CoNi4Al3 (Cmmm)

This crystal was derived from Co5Al3 (Cmmm) by replacing 80% of the Co by Ni in an ordered pattern.

How was it computed?
Structure relaxed by PBEsol in the program VASP. Also run on that structure: r2SCAN (VASP). Relaxed separately: the machine-learned potential SevenNet-0.

Computing times, on virtual CPUs of a shared Intel Xeon server
Method | k-points | One run
PBEsol (VASP) | 9×9×10 | not given
r2SCAN (VASP) | 9×9×10 | not given
SevenNet-0 | n/a | under 1 s on 1 CPU
PBEsol+DMFT (w2dynamics) | 10×8×8 | 18 min on 8 CPUs
One run is the wall time to compute the 8-atom cell from scratch, at fixed geometry with those k-points, plus any analysis of its bands, orbitals and charges, which differs between methods. DMFT's k-points and times are for primitive cells, which can have fewer atoms, and one run covers its bands and all the iterations of its loop.

The cell's proportions changed by 26% as it relaxed. The properties listed below are for a state with no moment on Co or Ni. The density of states is a broadened average over interpolated bands, and can be 20% or more from the value at the Fermi level itself.

What does the calculation predict?
Property | PBEsol | SevenNet-0 | r2SCAN
Formation energy (eV/atom) | −0.528 | −0.522 | n/a
Volume per atom (Å³) | 11.27 | 11.67 | n/a
Bulk modulus (GPa) | n/a | 163 | n/a
Density of states within 0.4 eV of E_F (states/eV per atom) | 0.71 | n/a | 0.61

It has no band gap in PBEsol, and the states at the Fermi level are mainly Ni d and Co d. Dynamical mean-field theory (PBEsol+DMFT in w2dynamics; U = 7.3 eV and J = 0.88 eV on Co d; U = 8.5 eV and J = 0.93 eV on Ni d) describes the paramagnet at 600 K. Such results depend on U and J. The paramagnet is a Fermi liquid. It has a mass enhancement of 1.6 and no large unscreened d moment.

What is known of its stability?
At 0 K, SevenNet-0 finds no imaginary vibration in a supercell of 64 atoms.

Where are the atoms?
The crystal is orthorhombic (Cmmm). Its primitive cell in POSCAR format:
CoNi4Al3
1.0
3.3152 -3.6738 0
3.3152 3.6738 0
0 0 3.7004
Al Co Ni
3 1 4
Direct
0.5 0.5 0
0.7824 0.2176 0.5
0.2176 0.7824 0.5
0 0 0
0 0.5 0
0.5 0 0
0.2769 0.2769 0.5
0.7231 0.7231 0.5